Relaxed structures: Fe3Ga

In Fe3Ga, one Fe atom in 24 (next to 4 Fe and 4 Ga) was replaced by As, In or Au. All runs used one cell of 32 atoms, in which the atoms and the lattice relaxed.

As substituting for Fe (next to 4 Fe and 4 Ga) in Fe3Ga (Fm-3m), 1 in 24, spin-polarized, relaxed in r2SCAN:
{"group": "F-43m", "cell": {"a": 11.648}, "sites": [["As", "4a", 0, 0, 0], ["Fe", "4b", 0, 0, 0.5], ["Fe", "4c", 0.25, 0.25, 0.25], ["Fe", "4d", 0.25, 0.25, 0.75], ["Fe", "16e", 0.1244, 0.1244, 0.6244], ["Fe", "16e", 0.1267, 0.1267, 0.1267], ["Fe", "24f", 0, 0, 0.2504], ["Fe", "24g", 0.0002, 0.25, 0.25], ["Ga", "16e", 0.1244, 0.1244, 0.3756], ["Ga", "16e", 0.1309, 0.1309, 0.8691]]}

As substituting for Fe (next to 4 Fe and 4 Ga) in Fe3Ga (Fm-3m), 1 in 24, spin-polarized, relaxed in PBEsol:
{"group": "F-43m", "cell": {"a": 11.409}, "sites": [["As", "4a", 0, 0, 0], ["Fe", "4b", 0, 0, 0.5], ["Fe", "4c", 0.25, 0.25, 0.25], ["Fe", "4d", 0.25, 0.25, 0.75], ["Fe", "16e", 0.1244, 0.1244, 0.6244], ["Fe", "16e", 0.1268, 0.1268, 0.1268], ["Fe", "24f", 0, 0, 0.2498], ["Fe", "24g", 0, 0.25, 0.25], ["Ga", "16e", 0.1245, 0.1245, 0.3755], ["Ga", "16e", 0.1317, 0.1317, 0.8683]]}

As substituting for Fe (next to 4 Fe and 4 Ga) in Fe3Ga (Fm-3m), 1 in 24, spin-polarized, relaxed in r2SCAN+rVV10:
{"group": "F-43m", "cell": {"a": 11.603}, "sites": [["As", "4a", 0, 0, 0], ["Fe", "4b", 0, 0, 0.5], ["Fe", "4c", 0.25, 0.25, 0.25], ["Fe", "4d", 0.25, 0.25, 0.75], ["Fe", "16e", 0.1244, 0.1244, 0.6244], ["Fe", "16e", 0.1266, 0.1266, 0.1266], ["Fe", "24f", 0, 0, 0.2504], ["Fe", "24g", 0.0002, 0.25, 0.25], ["Ga", "16e", 0.1244, 0.1244, 0.3756], ["Ga", "16e", 0.1308, 0.1308, 0.8692]]}

In substituting for Fe (next to 4 Fe and 4 Ga) in Fe3Ga (Fm-3m), 1 in 24, spin-polarized, relaxed in r2SCAN:
{"group": "F-43m", "cell": {"a": 11.69}, "sites": [["Fe", "4b", 0, 0, 0.5], ["Fe", "4c", 0.25, 0.25, 0.25], ["Fe", "4d", 0.25, 0.25, 0.75], ["Fe", "16e", 0.1248, 0.1248, 0.6248], ["Fe", "16e", 0.1307, 0.1307, 0.1307], ["Fe", "24f", 0, 0, 0.2506], ["Fe", "24g", 0.0007, 0.25, 0.25], ["Ga", "16e", 0.1241, 0.1241, 0.3759], ["Ga", "16e", 0.1322, 0.1322, 0.8678], ["In", "4a", 0, 0, 0]]}

In substituting for Fe (next to 4 Fe and 4 Ga) in Fe3Ga (Fm-3m), 1 in 24, spin-polarized, relaxed in PBEsol:
{"group": "F-43m", "cell": {"a": 11.445}, "sites": [["Fe", "4b", 0, 0, 0.5], ["Fe", "4c", 0.25, 0.25, 0.25], ["Fe", "4d", 0.25, 0.25, 0.75], ["Fe", "16e", 0.1245, 0.1245, 0.6245], ["Fe", "16e", 0.1311, 0.1311, 0.1311], ["Fe", "24f", 0, 0, 0.2498], ["Fe", "24g", 0.0001, 0.25, 0.25], ["Ga", "16e", 0.1241, 0.1241, 0.3759], ["Ga", "16e", 0.1323, 0.1323, 0.8677], ["In", "4a", 0, 0, 0]]}

In substituting for Fe (next to 4 Fe and 4 Ga) in Fe3Ga (Fm-3m), 1 in 24, spin-polarized, relaxed in r2SCAN+rVV10:
{"group": "F-43m", "cell": {"a": 11.641}, "sites": [["Fe", "4b", 0, 0, 0.5], ["Fe", "4c", 0.25, 0.25, 0.25], ["Fe", "4d", 0.25, 0.25, 0.75], ["Fe", "16e", 0.1248, 0.1248, 0.6248], ["Fe", "16e", 0.1306, 0.1306, 0.1306], ["Fe", "24f", 0, 0, 0.2506], ["Fe", "24g", 0.0006, 0.25, 0.25], ["Ga", "16e", 0.1242, 0.1242, 0.3758], ["Ga", "16e", 0.1319, 0.1319, 0.8681], ["In", "4a", 0, 0, 0]]}

Au substituting for Fe (next to 4 Fe and 4 Ga) in Fe3Ga (Fm-3m), 1 in 24, spin-polarized, relaxed in r2SCAN:
{"group": "F-43m", "cell": {"a": 11.655}, "sites": [["Au", "4a", 0, 0, 0], ["Fe", "4b", 0, 0, 0.5], ["Fe", "4c", 0.25, 0.25, 0.25], ["Fe", "4d", 0.25, 0.25, 0.75], ["Fe", "16e", 0.1256, 0.1256, 0.6256], ["Fe", "16e", 0.1301, 0.1301, 0.1301], ["Fe", "24f", 0, 0, 0.2518], ["Fe", "24g", 0.0006, 0.25, 0.25], ["Ga", "16e", 0.1258, 0.1258, 0.3742], ["Ga", "16e", 0.1281, 0.1281, 0.8719]]}

Au substituting for Fe (next to 4 Fe and 4 Ga) in Fe3Ga (Fm-3m), 1 in 24, spin-polarized, relaxed in PBEsol:
{"group": "F-43m", "cell": {"a": 11.408}, "sites": [["Au", "4a", 0, 0, 0], ["Fe", "4b", 0, 0, 0.5], ["Fe", "4c", 0.25, 0.25, 0.25], ["Fe", "4d", 0.25, 0.25, 0.75], ["Fe", "16e", 0.1248, 0.1248, 0.6248], ["Fe", "16e", 0.1305, 0.1305, 0.1305], ["Fe", "24f", 0, 0, 0.2508], ["Fe", "24g", 0.0001, 0.25, 0.75], ["Ga", "16e", 0.1244, 0.1244, 0.3756], ["Ga", "16e", 0.1294, 0.1294, 0.8706]]}

Au substituting for Fe (next to 4 Fe and 4 Ga) in Fe3Ga (Fm-3m), 1 in 24, spin-polarized, relaxed in r2SCAN+rVV10:
{"group": "F-43m", "cell": {"a": 11.61}, "sites": [["Au", "4a", 0, 0, 0], ["Fe", "4b", 0, 0, 0.5], ["Fe", "4c", 0.25, 0.25, 0.25], ["Fe", "4d", 0.25, 0.25, 0.75], ["Fe", "16e", 0.1255, 0.1255, 0.6255], ["Fe", "16e", 0.13, 0.13, 0.13], ["Fe", "24f", 0, 0, 0.2517], ["Fe", "24g", 0.0005, 0.25, 0.25], ["Ga", "16e", 0.1257, 0.1257, 0.3743], ["Ga", "16e", 0.1281, 0.1281, 0.8719]]}
